Crystal record: MgZnSi2O6 (Pmc21)

This crystal was built from MgZnGe2O6 (Pmc21; itself made from MgSiO3 by substitution) by replacing Ge by Si.

How was it computed?
The geometry is from PBE (VASP, 520 eV cutoff) under symmetry constraints. Single-point runs followed with the hybrid HSE06@PBE (GPAW). Values from the machine-learned potential SevenNet-l3i5+D3(BJ) follow a separate relaxation.

Computing times, on virtual CPUs of a shared server
Method | k-points | One run
PBE (VASP) | 3×4×4 | not given
r2SCAN (VASP) | 3×4×4 | not given
HSE06@PBE (GPAW) | 2×2×2 | 3.8 min on 4 CPUs
SevenNet-l3i5+D3(BJ) | n/a | 2.7 s on 1 CPU
One run is the wall time to compute the 20-atom cell from scratch, at fixed geometry with those k-points, plus any analysis of its bands, orbitals and charges, which differs between methods.

Where are the atoms?
{"space_group": "Pmc21 (No. 26)", "abc_angstrom": [7.034, 4.855, 4.965], "angles": [90, 90, 90], "sites": [["O", "4c", 0.3067, 0.0506, 0.7069], ["O", "4c", 0.202, 0.4424, 0.3042], ["O", "2a", 0, 0.1524, 0.9621], ["O", "2b", 0.5, 0.3543, 0.0354], ["Mg", "2b", 0.5, 0.2349, 0.446], ["Zn", "2a", 0, 0.7447, 0.036], ["Si", "4c", 0.2524, 0.7497, 0.4992]]}

What is known of its stability?
At 0 K, SevenNet-l3i5+D3(BJ) finds no imaginary vibration in a supercell of 80 atoms.

What does the calculation predict?
Property | Method and value
Band gap (eV) | PBE gives 4.38, HSE06@PBE gives 6.37
Formation energy (eV/atom) | PBE gives −2.312, SevenNet-l3i5+D3(BJ) gives −2.414
Volume per atom (Å³) | PBE gives 8.48, SevenNet-l3i5+D3(BJ) gives 8.32
Bulk modulus (GPa) | SevenNet-l3i5+D3(BJ) gives 256

In PBE the gap is nearly direct; the valence edge is mainly O p; the conduction edge is mainly O s, Zn s and Si s.